Relaxed structures: Mg6CdZnO8

In Mg6CdZnO8, one Mg atom in 12 (site 2 of 2) was replaced by Ca, Cu or Sb. All runs used one cell of 32 atoms, in which the atoms and the lattice relaxed.

Mg6CdZnO8 (Cmmm), relaxed in r2SCAN (our DFT code):
{"group": "Cmmm", "cell": {"a": 6.079, "b": 17.25, "c": 3.027}, "sites": [["Cd", "2b", 0, 0.5, 0], ["Mg", "4i", 0, 0.2501, 0], ["Mg", "8q", 0.2452, 0.1282, 0.5], ["O", "4f", 0.25, 0.25, 0.5], ["O", "4h", 0.2273, 0, 0.5], ["O", "4i", 0, 0.1294, 0], ["O", "4i", 0, 0.3689, 0], ["Zn", "2a", 0, 0, 0]]}

Mg6CdZnO8 (Cmmm), relaxed in PBEsol (our DFT code):
{"group": "Cmmm", "cell": {"a": 6.086, "b": 17.253, "c": 3.031}, "sites": [["Cd", "2b", 0, 0.5, 0], ["Mg", "4i", 0, 0.25, 0], ["Mg", "8q", 0.2453, 0.1277, 0.5], ["O", "4f", 0.25, 0.25, 0.5], ["O", "4h", 0.2272, 0, 0.5], ["O", "4i", 0, 0.1291, 0], ["O", "4i", 0, 0.3692, 0], ["Zn", "2a", 0, 0, 0]]}

Mg6CdZnO8 (Cmmm), relaxed in r2SCAN+D4 (our DFT code):
{"group": "Cmmm", "cell": {"a": 6.064, "b": 17.204, "c": 3.02}, "sites": [["Cd", "2b", 0, 0.5, 0], ["Mg", "4i", 0, 0.25, 0], ["Mg", "8q", 0.2452, 0.1281, 0.5], ["O", "4f", 0.25, 0.25, 0.5], ["O", "4h", 0.2273, 0, 0.5], ["O", "4i", 0, 0.1294, 0], ["O", "4i", 0, 0.3688, 0], ["Zn", "2a", 0, 0, 0]]}

Mg6CdZnO8 (Cmmm), relaxed in HSE06 (VASP):
{"group": "Cmmm", "cell": {"a": 6.081, "b": 17.245, "c": 3.03}, "sites": [["Cd", "2b", 0, 0.5, 0], ["Mg", "4i", 0, 0.2501, 0], ["Mg", "8q", 0.2452, 0.1285, 0.5], ["O", "4f", 0.25, 0.25, 0.5], ["O", "4h", 0.228, 0, 0.5], ["O", "4i", 0, 0.1296, 0], ["O", "4i", 0, 0.3687, 0], ["Zn", "2a", 0, 0, 0]]}

Ca substituting for Mg (site 2 of 2) in Mg6CdZnO8 (Cmmm), 1 in 12, relaxed in r2SCAN (our DFT code):
32
Lattice="0 0 -6.1152 -6.1391 0 0 -3.0695 8.6995 0" pbc="T T T"
O -4.741 0.002 -4.573
O -1.398 0.002 -4.573
Mg -4.655 2.195 -4.572
Mg -1.484 2.195 -4.572
Mg -7.686 6.503 -4.56
Mg -4.592 6.503 -4.56
O -7.609 4.351 -4.524
O -4.669 4.351 -4.524
Cd -3.07 0.031 -3.058
Zn 0 0 -3.058
O -6.139 2.211 -3.058
O -3.07 2.294 -3.058
Mg -3.07 4.345 -3.058
Mg -6.139 4.353 -3.058
O -3.07 6.437 -3.058
O -6.139 6.462 -3.058
O -7.609 4.351 -1.591
O -4.669 4.351 -1.591
Mg -7.686 6.503 -1.555
Mg -4.592 6.503 -1.555
O -4.741 0.002 -1.542
O -1.398 0.002 -1.542
Mg -4.655 2.195 -1.544
Mg -1.484 2.195 -1.544
O -3.07 2.154 0
O -6.139 2.252 0
Mg -6.139 4.35 0
Ca -3.07 4.354 0
O -6.139 6.41 0
O -3.07 6.589 0
Cd -6.139 8.657 0
Zn -3.07 8.688 0

Ca substituting for Mg (site 2 of 2) in Mg6CdZnO8 (Cmmm), 1 in 12, relaxed in PBEsol (our DFT code):
32
Lattice="0 0 -6.1193 -6.1423 0 0 -3.0712 8.6953 0" pbc="T T T"
O -4.745 0.002 -4.576
O -1.398 0.002 -4.576
Mg -4.655 2.188 -4.575
Mg -1.488 2.188 -4.575
Mg -7.69 6.506 -4.565
Mg -4.594 6.506 -4.565
O -7.616 4.349 -4.531
O -4.669 4.349 -4.531
Cd -3.071 0.029 -3.06
O -6.142 2.207 -3.06
O -3.071 2.288 -3.06
Mg -6.142 4.349 -3.06
Mg -3.071 4.345 -3.06
O -3.071 6.439 -3.06
O -6.142 6.46 -3.06
Zn -3.071 8.694 -3.06
O -7.616 4.349 -1.589
O -4.669 4.349 -1.589
Mg -7.69 6.506 -1.555
Mg -4.594 6.506 -1.555
O -4.745 0.002 -1.543
O -1.398 0.002 -1.543
Mg -4.655 2.188 -1.544
Mg -1.488 2.188 -1.544
O -6.142 2.245 0
O -3.071 2.154 0
Mg -6.142 4.346 0
Ca -3.071 4.353 0
O -6.142 6.412 0
O -3.071 6.584 0
Cd -6.142 8.655 0
Zn -3.071 8.686 0

Ca substituting for Mg (site 2 of 2) in Mg6CdZnO8 (Cmmm), 1 in 12, relaxed in r2SCAN+D4 (our DFT code):
32
Lattice="0 0 -6.0996 -6.1235 0 0 -3.0618 8.6769 0" pbc="T T T"
O -4.729 0.002 -4.562
O -1.394 0.002 -4.562
Mg -4.642 2.19 -4.56
Mg -1.481 2.19 -4.56
O -7.59 4.34 -4.513
O -4.657 4.34 -4.513
Mg -7.667 6.486 -4.549
Mg -4.58 6.486 -4.549
Cd -3.062 0.031 -3.05
Zn 0 -0.001 -3.05
O -6.124 2.205 -3.05
O -3.062 2.289 -3.05
Mg -6.124 4.341 -3.05
Mg -3.062 4.334 -3.05
O -6.124 6.444 -3.05
O -3.062 6.42 -3.05
O -7.59 4.34 -1.587
O -4.657 4.34 -1.587
Mg -7.667 6.486 -1.551
Mg -4.58 6.486 -1.551
O -4.729 0.002 -1.538
O -1.394 0.002 -1.538
Mg -4.642 2.19 -1.54
Mg -1.481 2.19 -1.54
O -3.062 2.149 0
O -6.124 2.246 0
Mg -6.124 4.338 0
Ca -3.062 4.344 0
O -6.124 6.392 0
O -3.062 6.572 0
Cd -6.124 8.633 0
Zn -3.062 8.668 0

Ca substituting for Mg (site 2 of 2) in Mg6CdZnO8 (Cmmm), 1 in 12, relaxed in HSE06 (VASP):
32
Lattice="0 0 -6.1195 -6.1414 0 0 -3.0707 8.7002 0" pbc="T T T"
O -4.739 0.002 -4.577
O -1.402 0.002 -4.577
Mg -4.657 2.2 -4.574
Mg -1.484 2.2 -4.574
Mg -7.688 6.499 -4.562
Mg -4.594 6.499 -4.562
O -7.611 4.352 -4.527
O -4.672 4.352 -4.527
Cd -3.071 0.033 -3.06
O -6.141 2.212 -3.06
O -3.071 2.298 -3.06
Mg -3.071 4.346 -3.06
Mg -6.141 4.353 -3.06
O -3.071 6.434 -3.06
O -6.141 6.46 -3.06
Zn -3.071 8.699 -3.06
O -7.611 4.352 -1.593
O -4.672 4.352 -1.593
Mg -7.688 6.499 -1.557
Mg -4.594 6.499 -1.557
O -4.739 0.002 -1.543
O -1.402 0.002 -1.543
Mg -4.657 2.2 -1.545
Mg -1.484 2.2 -1.545
O -3.071 2.156 0
O -6.141 2.256 0
Mg -6.141 4.35 0
Ca -3.071 4.355 0
O -6.141 6.407 0
O -3.071 6.587 0
Cd -6.141 8.657 0
Zn -3.071 8.689 0

Cu substituting for Mg (site 2 of 2) in Mg6CdZnO8 (Cmmm), 1 in 12, spin-polarized, relaxed in r2SCAN (our DFT code):
32
Lattice="0 0 -6.0785 -6.1033 0 0 -3.0517 8.5646 0" pbc="T T T"
Mg -4.609 2.214 -4.552
Mg -1.494 2.214 -4.552
Mg -7.657 6.351 -4.559
Mg -4.55 6.351 -4.559
O -7.767 8.562 -4.573
O -4.44 8.562 -4.573
O -7.587 4.279 -4.516
O -4.619 4.279 -4.516
Cd -3.052 0 -3.039
O -6.103 2.185 -3.039
O -3.052 2.242 -3.039
Mg -6.103 4.284 -3.039
Mg -3.052 4.284 -3.039
O -6.103 6.337 -3.039
O -3.052 6.356 -3.039
Zn -3.052 8.563 -3.039
O -7.587 4.279 -1.562
O -4.619 4.279 -1.562
Mg -4.609 2.214 -1.526
Mg -1.494 2.214 -1.526
Mg -7.657 6.351 -1.52
Mg -4.55 6.351 -1.52
O -7.767 8.562 -1.506
O -4.44 8.562 -1.506
Zn -6.103 0.057 0
O -6.103 2.215 0
O -3.052 2.295 0
Mg -6.103 4.283 0
Cu -3.052 4.283 0
O -6.103 6.315 0
O -3.052 6.281 0
Cd -6.103 8.563 0

Cu substituting for Mg (site 2 of 2) in Mg6CdZnO8 (Cmmm), 1 in 12, spin-polarized, relaxed in PBEsol (our DFT code):
32
Lattice="0 0 -6.0821 -6.1061 0 0 -3.053 8.5684 0" pbc="T T T"
Mg -4.607 2.207 -4.557
Mg -1.499 2.207 -4.557
Mg -7.662 6.361 -4.563
Mg -4.551 6.361 -4.563
O -7.771 8.566 -4.576
O -4.441 8.566 -4.576
O -7.592 4.281 -4.52
O -4.62 4.281 -4.52
Zn 0 0.001 -3.041
O -6.106 2.181 -3.041
O -3.053 2.237 -3.041
Mg -6.106 4.284 -3.041
Mg -3.053 4.287 -3.041
O -6.106 6.344 -3.041
O -3.053 6.365 -3.041
Cd -6.106 8.567 -3.041
O -7.592 4.281 -1.562
O -4.62 4.281 -1.562
Mg -4.607 2.207 -1.525
Mg -1.499 2.207 -1.525
Mg -7.662 6.361 -1.519
Mg -4.551 6.361 -1.519
O -7.771 8.566 -1.506
O -4.441 8.566 -1.506
Zn -6.106 0.057 0
O -6.106 2.212 0
O -3.053 2.285 0
Mg -6.106 4.283 0
Cu -3.053 4.287 0
O -6.106 6.322 0
O -3.053 6.299 0
Cd -6.106 8.563 0

Cu substituting for Mg (site 2 of 2) in Mg6CdZnO8 (Cmmm), 1 in 12, spin-polarized, relaxed in r2SCAN+D4 (our DFT code):
32
Lattice="0 0 -6.063 -6.0879 0 0 -3.044 8.5408 0" pbc="T T T"
O -7.747 8.538 -4.561
O -4.429 8.538 -4.561
Mg -4.597 2.206 -4.541
Mg -1.491 2.206 -4.541
O -7.568 4.267 -4.504
O -4.608 4.267 -4.504
Mg -7.637 6.335 -4.547
Mg -4.539 6.335 -4.547
Cd -3.044 0 -3.032
O -6.088 2.178 -3.032
O -3.044 2.236 -3.032
Mg -6.088 4.272 -3.032
Mg -3.044 4.273 -3.032
O -6.088 6.319 -3.032
O -3.044 6.34 -3.032
Zn -3.044 8.539 -3.032
O -7.568 4.267 -1.559
O -4.608 4.267 -1.559
Mg -4.597 2.206 -1.522
Mg -1.491 2.206 -1.522
Mg -7.637 6.335 -1.516
Mg -4.539 6.335 -1.516
O -7.747 8.538 -1.502
O -4.429 8.538 -1.502
Zn -6.088 0.055 0
O -6.088 2.208 0
O -3.044 2.288 0
Mg -6.088 4.27 0
Cu -3.044 4.272 0
O -6.088 6.297 0
O -3.044 6.266 0
Cd -6.088 8.539 0

Cu substituting for Mg (site 2 of 2) in Mg6CdZnO8 (Cmmm), 1 in 12, spin-polarized, relaxed in HSE06 (VASP):
32
Lattice="0 0 -6.0823 -6.105 0 0 -3.0525 8.5683 0" pbc="T T T"
Mg -4.611 2.219 -4.554
Mg -1.494 2.219 -4.554
Mg -7.658 6.35 -4.561
Mg -4.552 6.35 -4.561
O -7.765 8.566 -4.575
O -4.445 8.566 -4.575
O -7.592 4.28 -4.522
O -4.618 4.28 -4.522
Cd -3.052 0 -3.041
O -6.105 2.19 -3.041
O -3.052 2.246 -3.041
Mg -6.105 4.286 -3.041
Mg -3.052 4.286 -3.041
O -6.105 6.335 -3.041
O -3.052 6.355 -3.041
Zn -3.052 8.566 -3.041
O -7.592 4.28 -1.561
O -4.618 4.28 -1.561
Mg -4.611 2.219 -1.528
Mg -1.494 2.219 -1.528
Mg -7.658 6.35 -1.521
Mg -4.552 6.35 -1.521
O -7.765 8.566 -1.507
O -4.445 8.566 -1.507
Zn -6.105 0.057 0
O -6.105 2.22 0
O -3.052 2.302 0
Mg -6.105 4.285 0
Cu -3.052 4.285 0
O -6.105 6.314 0
O -3.052 6.276 0
Cd -6.105 8.567 0

Sb substituting for Mg (site 2 of 2) in Mg6CdZnO8 (Cmmm), 1 in 12, relaxed in r2SCAN (our DFT code):
32
Lattice="0 0 -6.1513 -6.1848 0 0 -3.0924 8.8709 0" pbc="T T T"
O -4.794 0.031 -4.589
O -1.391 0.031 -4.589
Mg -4.711 2.19 -4.57
Mg -1.474 2.19 -4.57
Mg -7.738 6.679 -4.587
Mg -4.632 6.679 -4.587
O -7.665 4.394 -4.55
O -4.704 4.394 -4.55
Cd -3.092 0.026 -3.076
O -6.185 2.308 -3.076
O -3.092 2.368 -3.076
Mg -6.185 4.43 -3.076
Mg -3.092 4.413 -3.076
O -6.185 6.527 -3.076
O -3.092 6.497 -3.076
Zn -3.092 8.861 -3.076
O -4.794 0.031 -1.562
O -1.391 0.031 -1.562
Mg -4.711 2.19 -1.581
Mg -1.474 2.19 -1.581
O -7.665 4.394 -1.602
O -4.704 4.394 -1.602
Mg -7.738 6.679 -1.565
Mg -4.632 6.679 -1.565
Zn -6.185 0.026 0
O -6.185 2.335 0
O -3.092 2.298 0
Mg -6.185 4.416 0
Sb -3.092 4.41 0
O -6.185 6.468 0
O -3.092 6.812 0
Cd -6.185 8.819 0

Sb substituting for Mg (site 2 of 2) in Mg6CdZnO8 (Cmmm), 1 in 12, relaxed in PBEsol (our DFT code):
32
Lattice="0 0 -6.1569 -6.1891 0 0 -3.0946 8.8582 0" pbc="T T T"
O -4.799 0.018 -4.598
O -1.39 0.018 -4.598
Mg -4.708 2.183 -4.581
Mg -1.481 2.183 -4.581
O -7.67 4.406 -4.554
O -4.708 4.406 -4.554
Mg -7.737 6.674 -4.586
Mg -4.641 6.674 -4.586
Cd -3.095 0.032 -3.078
O -6.189 2.302 -3.078
O -3.095 2.366 -3.078
Mg -6.189 4.425 -3.078
Mg -3.095 4.417 -3.078
O -6.189 6.527 -3.078
O -3.095 6.501 -3.078
Zn -3.095 8.841 -3.078
O -4.799 0.018 -1.559
O -1.39 0.018 -1.559
Mg -4.708 2.183 -1.576
Mg -1.481 2.183 -1.576
O -7.67 4.406 -1.603
O -4.708 4.406 -1.603
Mg -7.737 6.674 -1.571
Mg -4.641 6.674 -1.571
Zn -6.189 0.022 0
O -6.189 2.331 0
O -3.095 2.259 0
Mg -6.189 4.415 0
Sb -3.095 4.421 0
O -6.189 6.471 0
O -3.095 6.76 0
Cd -6.189 8.801 0

Sb substituting for Mg (site 2 of 2) in Mg6CdZnO8 (Cmmm), 1 in 12, relaxed in r2SCAN+D4 (our DFT code):
32
Lattice="0 0 -6.1367 -6.1698 0 0 -3.0849 8.8433 0" pbc="T T T"
O -4.782 0.032 -4.578
O -1.388 0.032 -4.578
Mg -4.699 2.183 -4.559
Mg -1.471 2.183 -4.559
Mg -7.719 6.659 -4.576
Mg -4.621 6.659 -4.576
O -7.645 4.38 -4.538
O -4.694 4.38 -4.538
Cd -3.085 0.025 -3.068
O -6.17 2.299 -3.068
O -3.085 2.36 -3.068
Mg -6.17 4.416 -3.068
Mg -3.085 4.4 -3.068
O -6.17 6.506 -3.068
O -3.085 6.478 -3.068
Zn -3.085 8.832 -3.068
O -4.782 0.032 -1.559
O -1.388 0.032 -1.559
Mg -4.699 2.183 -1.577
Mg -1.471 2.183 -1.577
O -7.645 4.38 -1.599
O -4.694 4.38 -1.599
Mg -7.719 6.659 -1.561
Mg -4.621 6.659 -1.561
Zn -6.17 0.029 0
O -6.17 2.327 0
O -3.085 2.289 0
Mg -6.17 4.401 0
Sb -3.085 4.398 0
O -6.17 6.447 0
O -3.085 6.795 0
Cd -6.17 8.791 0

Sb substituting for Mg (site 2 of 2) in Mg6CdZnO8 (Cmmm), 1 in 12, relaxed in HSE06 (VASP):
32
Lattice="0 0 -6.1562 -6.186 0 0 -3.093 8.8617 0" pbc="T T T"
O -4.788 0.03 -4.596
O -1.398 0.03 -4.596
Mg -4.714 2.193 -4.574
Mg -1.472 2.193 -4.574
O -7.672 4.395 -4.558
O -4.7 4.395 -4.558
Mg -7.737 6.664 -4.589
Mg -4.635 6.664 -4.589
Cd -3.093 0.028 -3.078
O -6.186 2.312 -3.078
O -3.093 2.371 -3.078
Mg -6.186 4.426 -3.078
Mg -3.093 4.411 -3.078
O -6.186 6.516 -3.078
O -3.093 6.49 -3.078
Zn -3.093 8.843 -3.078
O -4.788 0.03 -1.56
O -1.398 0.03 -1.56
Mg -4.714 2.193 -1.582
Mg -1.472 2.193 -1.582
O -7.672 4.395 -1.598
O -4.7 4.395 -1.598
Mg -7.737 6.664 -1.567
Mg -4.635 6.664 -1.567
Zn -6.186 0.017 0
O -6.186 2.341 0
O -3.093 2.302 0
Mg -6.186 4.413 0
Sb -3.093 4.408 0
O -6.186 6.462 0
O -3.093 6.78 0
Cd -6.186 8.813 0
